Relaxed structures: Pd4AuCu3

In Pd4AuCu3, one Cu atom in 12 (site 2 of 3) was replaced by Ni or Zn. All runs used one cell of 32 atoms, in which the atoms and the lattice relaxed.

Pd4AuCu3 (P4/mmm), relaxed in PBEsol:
{"group": "P4/mmm", "cell": {"a": 3.857, "c": 7.384}, "sites": [["Au", "1d", 0.5, 0.5, 0.5], ["Cu", "1a", 0, 0, 0], ["Cu", "1b", 0, 0, 0.5], ["Cu", "1c", 0.5, 0.5, 0], ["Pd", "4i", 0, 0.5, 0.236]]}

Pd4AuCu3 (P4/mmm), relaxed in r2SCAN:
{"group": "P4/mmm", "cell": {"a": 3.887, "c": 7.429}, "sites": [["Au", "1d", 0.5, 0.5, 0.5], ["Cu", "1a", 0, 0, 0], ["Cu", "1b", 0, 0, 0.5], ["Cu", "1c", 0.5, 0.5, 0], ["Pd", "4i", 0, 0.5, 0.2349]]}

Pd4AuCu3 (P4/mmm), relaxed in HSE12s:
{"group": "P4/mmm", "cell": {"a": 3.939, "c": 7.37}, "sites": [["Au", "1d", 0.5, 0.5, 0.5], ["Cu", "1a", 0, 0, 0], ["Cu", "1b", 0, 0, 0.5], ["Cu", "1c", 0.5, 0.5, 0], ["Pd", "4i", 0, 0.5, 0.236]]}

Pd4AuCu3 (P4/mmm), relaxed in HSE06:
{"group": "P4/mmm", "cell": {"a": 3.931, "c": 7.378}, "sites": [["Au", "1d", 0.5, 0.5, 0.5], ["Cu", "1a", 0, 0, 0], ["Cu", "1b", 0, 0, 0.5], ["Cu", "1c", 0.5, 0.5, 0], ["Pd", "4i", 0, 0.5, 0.236]]}

Ni substituting for Cu (site 2 of 3) in Pd4AuCu3 (P4/mmm), 1 in 12, spin-polarized, relaxed in PBEsol:
{"group": "I4/mmm", "cell": {"a": 7.692, "c": 14.825}, "sites": [["Au", "8f", 0.25, 0.25, 0.25], ["Cu", "2b", 0, 0, 0.5], ["Cu", "4c", 0, 0.5, 0], ["Cu", "4d", 0, 0.5, 0.25], ["Cu", "4e", 0, 0, 0.2504], ["Cu", "8h", 0.2496, 0.2496, 0], ["Ni", "2a", 0, 0, 0], ["Pd", "16n", 0, 0.2491, 0.1176], ["Pd", "16n", 0, 0.2503, 0.382]]}

Ni substituting for Cu (site 2 of 3) in Pd4AuCu3 (P4/mmm), 1 in 12, spin-polarized, relaxed in r2SCAN:
{"group": "I4/mmm", "cell": {"a": 7.771, "c": 14.859}, "sites": [["Au", "8f", 0.25, 0.25, 0.25], ["Cu", "2b", 0, 0, 0.5], ["Cu", "4c", 0, 0.5, 0], ["Cu", "4d", 0, 0.5, 0.25], ["Cu", "4e", 0, 0, 0.25], ["Cu", "8h", 0.2492, 0.2492, 0.5], ["Ni", "2a", 0, 0, 0], ["Pd", "16n", 0, 0.249, 0.1166], ["Pd", "16n", 0, 0.2503, 0.3823]]}

Zn substituting for Cu (site 2 of 3) in Pd4AuCu3 (P4/mmm), 1 in 12, relaxed in PBEsol:
{"group": "I4/mmm", "cell": {"a": 7.758, "c": 14.642}, "sites": [["Au", "8f", 0.25, 0.25, 0.25], ["Cu", "2b", 0, 0, 0.5], ["Cu", "4c", 0, 0.5, 0], ["Cu", "4d", 0, 0.5, 0.25], ["Cu", "4e", 0, 0, 0.2495], ["Cu", "8h", 0.2473, 0.2473, 0.5], ["Pd", "16n", 0, 0.2499, 0.3816], ["Pd", "16n", 0, 0.2504, 0.1173], ["Zn", "2a", 0, 0, 0]]}

Zn substituting for Cu (site 2 of 3) in Pd4AuCu3 (P4/mmm), 1 in 12, relaxed in r2SCAN:
{"group": "I4/mmm", "cell": {"a": 7.828, "c": 14.703}, "sites": [["Au", "8f", 0.25, 0.25, 0.25], ["Cu", "2b", 0, 0, 0.5], ["Cu", "4c", 0, 0.5, 0], ["Cu", "4d", 0, 0.5, 0.25], ["Cu", "4e", 0, 0, 0.2495], ["Cu", "8h", 0.2471, 0.2471, 0.5], ["Pd", "16n", 0, 0.25, 0.3821], ["Pd", "16n", 0, 0.2502, 0.1165], ["Zn", "2a", 0, 0, 0]]}
